Crystal record: MgAgHgSn (F-43m)

The starting structure is that of Mg2IrAg (Fm-3m), with Ir replaced by Hg and half of the Mg replaced by Sn in one ordered arrangement.

The geometry is from PBEsol (GPAW, 550 eV cutoff) under symmetry constraints. Values from the machine-learned potential PET-OMAD-S follow a separate relaxation.

Computing times, on virtual CPUs of a shared server
Method | k-points | One run
PBEsol (GPAW) | 9×9×9 | 47 s on 2 CPUs
r2SCAN (VASP) | 9×9×9 | not given
PET-OMAD-S | n/a | under 1 s on 1 CPU
One run is the wall time to compute the 4-atom cell from scratch, at fixed geometry with those k-points, plus any analysis of its bands, orbitals and charges, which differs between methods.

A machine-learned potential finds that this structure, once disturbed, distorts and gains at least 32 meV per atom. The density of states is a broadened average over interpolated bands, and can be 20% or more from the value at the Fermi level itself. The Fermi velocity is from interpolated bands, which at times puts it 10 to 20% too low.

{"space_group": "F-43m (No. 216)", "abc_angstrom": [6.964, 6.964, 6.964], "angles": [90, 90, 90], "sites": [["Mg", "4c", 0.25, 0.25, 0.25], ["Ag", "4b", 0, 0, 0.5], ["Sn", "4d", 0.25, 0.25, 0.75], ["Hg", "4a", 0, 0, 0]]}

Formation energy (eV/atom): PBEsol gives −0.042, PET-OMAD-S gives −0.070
Volume per atom (Å³): PBEsol gives 21.10, PET-OMAD-S gives 20.88
Density of states at E_F (states/eV per atom): PBEsol gives 0.49
Mean Fermi velocity (10⁵ m/s): PBEsol gives 10.3

It has no band gap in PBEsol.

At 0 K, PET-OMAD-S finds it unstable against strain.